Computed properties of Hf4CoGa (P4/mcc)

This crystal was built from Hf4FeGa (P4/mcc) by replacing Fe by Co.

How was it computed?
r2SCAN: meta-GGA DFT (our DFT code), gave the structure
HSE06: hybrid DFT (our DFT code), relaxed for itself
PBEsol: plane-wave DFT (our DFT code), relaxed for itself
HISS+SOC: hybrid DFT (our DFT code), at the r2SCAN geometry

Computing times, on virtual CPUs of a shared AMD EPYC server
Method | k-points | One run
r2SCAN (our DFT code) | 5×5×6 | 83 s on 1 CPU
r2SCAN (VASP) | 5×5×6 | not given
PBEsol (our DFT code) | 5×5×6 | 76 s on 1 CPU
r2SCAN (our DFT code, second run) | 5×5×6 | 56 s on 1 CPU
HISS+SOC (our DFT code) | 5×5×6 | 5.8 min on 16 CPUs
HSE06 (our DFT code) | 5×5×6 | 93 s on 12 CPUs
PBEsol+DMFT (w2dynamics) | 6×6×6 | not given
One run is the wall time to compute the 12-atom cell from scratch, at fixed geometry with those k-points, plus any analysis of its bands, orbitals and charges, which differs between methods. DMFT's k-points and times are for primitive cells, which can have fewer atoms, and one run covers its bands and all the iterations of its loop.

The properties listed below are for a state with no moment on Co. HSE06 tends to make a metal's bands too wide and its moments too large, so a GGA is often nearer to measurement. HISS+SOC tends to make a metal's bands too wide and its moments too large, so a GGA is often nearer to measurement. HISS is a doubly range-separated hybrid on PBE, with exact exchange only at middle range. The density of states is a broadened average over interpolated bands, and can be 20% or more from the value at the Fermi level itself.

Where are the atoms?
data_Hf4CoGa
_symmetry_space_group_name_H-M 'P4/mcc'
_symmetry_Int_Tables_number 124
_cell_length_a 6.477
_cell_length_b 6.477
_cell_length_c 5.375
_cell_angle_alpha 90
_cell_angle_beta 90
_cell_angle_gamma 90
loop_
_atom_site_label
_atom_site_fract_x
_atom_site_fract_y
_atom_site_fract_z
Co1 0 0 0.25
Ga1 0.5 0.5 0.25
Hf1 0.1498 0.3223 0

What does the calculation predict?
Method | Formation energy (eV/atom) | Volume per atom (Å³) | Density of states within 0.4 eV of E_F (states/eV per atom) | Highest phonon at Γ (cm⁻¹)
r2SCAN | −0.326 | 18.79 | 1.07 | n/a
HSE06 | −0.236 | 19.09 | 0.84 | n/a
PBEsol | −0.363 | 18.30 | 1.15 | 229
HISS+SOC | n/a | n/a | 0.82 | n/a

It has no band gap in r2SCAN. It has none in HISS+SOC or HSE06 either. Dynamical mean-field theory (PBEsol+DMFT in w2dynamics; U = 7.3 eV and J = 0.88 eV on Co d) describes the paramagnet at 600 K. Such results depend on U and J. The paramagnet is a Fermi liquid. It has a mass enhancement of 1.0 and no large unscreened d moment.

What is known of its stability?
At 0 K, PBEsol finds no imaginary vibration at the zone centre.